Computed properties of Co2Ni3PtSn6 (Pm)

Co2Ni3PtSn6 was modelled from CoNi2Si3 (P21/m; itself made from NiSi by substitution) by replacing 25% of the Ni by Pt in an ordered pattern, then replacing Si by Sn.

r2SCAN: meta-GGA DFT (VASP), gave the structure
PBEsol: plane-wave DFT (Quantum ESPRESSO), relaxed for itself

Computing times, on virtual CPUs of a shared Intel Xeon server
Method | k-points | One run
r2SCAN (VASP) | 5×9×4 | not given
r2SCAN (GPAW) | 5×9×4 | 13 min on 8 CPUs
PBEsol (Quantum ESPRESSO) | 5×9×4 | not given
r2SCAN-L (VASP) | 5×9×4 | not given
One run is the wall time to compute the 12-atom cell from scratch, at fixed geometry with those k-points, plus any analysis of its bands, orbitals and charges, which differs between methods.

The properties listed below are for a state with no moment on Co or Ni. The density of states is a broadened average over interpolated bands, and can be 20% or more from the value at the Fermi level itself.

data_Co2Ni3PtSn6
_symmetry_space_group_name_H-M 'Pm'
_symmetry_Int_Tables_number 6
_cell_length_a 6.358
_cell_length_b 3.647
_cell_length_c 8.735
_cell_angle_alpha 90
_cell_angle_beta 92.41
_cell_angle_gamma 90
loop_
_atom_site_label
_atom_site_fract_x
_atom_site_fract_y
_atom_site_fract_z
Sn1 0.8115 0.5 0.9775
Sn2 0.1922 0 0.0113
Sn3 0.4625 0.5 0.6481
Sn4 0.873 0 0.6923
Sn5 0.1174 0.5 0.3087
Sn6 0.5418 0 0.3646
Co1 0.1328 0.5 0.7932
Co2 0.8618 0 0.1972
Pt1 0.4701 0.5 0.1351
Ni1 0.5339 0 0.865
Ni2 0.1946 0 0.5254
Ni3 0.8084 0.5 0.4816

Property | Method and value
Formation energy (eV/atom) | r2SCAN gives 0.022, PBEsol gives −0.095
Volume per atom (Å³) | r2SCAN gives 16.86, PBEsol gives 16.48
Density of states within 0.4 eV of E_F (states/eV per atom) | r2SCAN gives 0.39, PBEsol gives 0.42

It has no band gap in r2SCAN. The machine-learned potential MACE-MPA-0 has no result, as it relaxes the crystal to another structure.

In r2SCAN it is unstable against its elements.